Hexagonal Co4InBi from first principles

This crystal was derived from Co4GaBi (P-6m2; itself made from Co2Ge by substitution) by replacing Ga by In.

Method
PBE: plane-wave DFT (VASP), gave the structure
SevenNet-0: machine-learned potential, relaxed for itself

Computing times, on virtual CPUs of a shared server
Method | k-points | One run
PBE (VASP) | 11×11×8 | 2.9 min on 8 CPUs
SevenNet-0 | n/a | under 1 s on 1 CPU
One run is the wall time to compute the 6-atom cell from scratch, at fixed geometry with those k-points, plus any analysis of its bands, orbitals and charges, which differs between methods.

A machine-learned potential finds that this structure, once disturbed, distorts and gains at least 149 meV per atom. The density of states is a broadened average over interpolated bands, and can be 20% or more from the value at the Fermi level itself. Bulk Co4InBi was computed with parallel spins. At its relaxed geometry under PBE, one antiparallel start ends about 50 meV per magnetic atom higher, and no other order was tried.

Properties
Method | Formation energy (eV/atom) | Spin moment per atom (μB) | Volume per atom (Å³) | Density of states at E_F (states/eV per atom)
PBE | 0.409 | 0.68 | 14.78 | 1.69
SevenNet-0 | 0.342 | n/a | 14.65 | n/a

It has no band gap in PBE, and the states at the Fermi level are mainly Co d. Local-orbital LDA in the program CP2K has no result, as it didn't converge within the allowed steps.

Stability
At 0 K, SevenNet-0 finds it unstable against strain. In PBE it is unstable against its elements.

Structure
data_Co4InBi
_symmetry_space_group_name_H-M 'P-6m2'
_symmetry_Int_Tables_number 187
_cell_length_a 4.397
_cell_length_b 4.397
_cell_length_c 5.296
_cell_angle_alpha 90
_cell_angle_beta 90
_cell_angle_gamma 120
loop_
_atom_site_label
_atom_site_fract_x
_atom_site_fract_y
_atom_site_fract_z
Co1 0.3333 0.6667 0
Co2 0.6667 0.3333 0.2712
Co3 0 0 0.5
In1 0.3333 0.6667 0.5
Bi1 0 0 0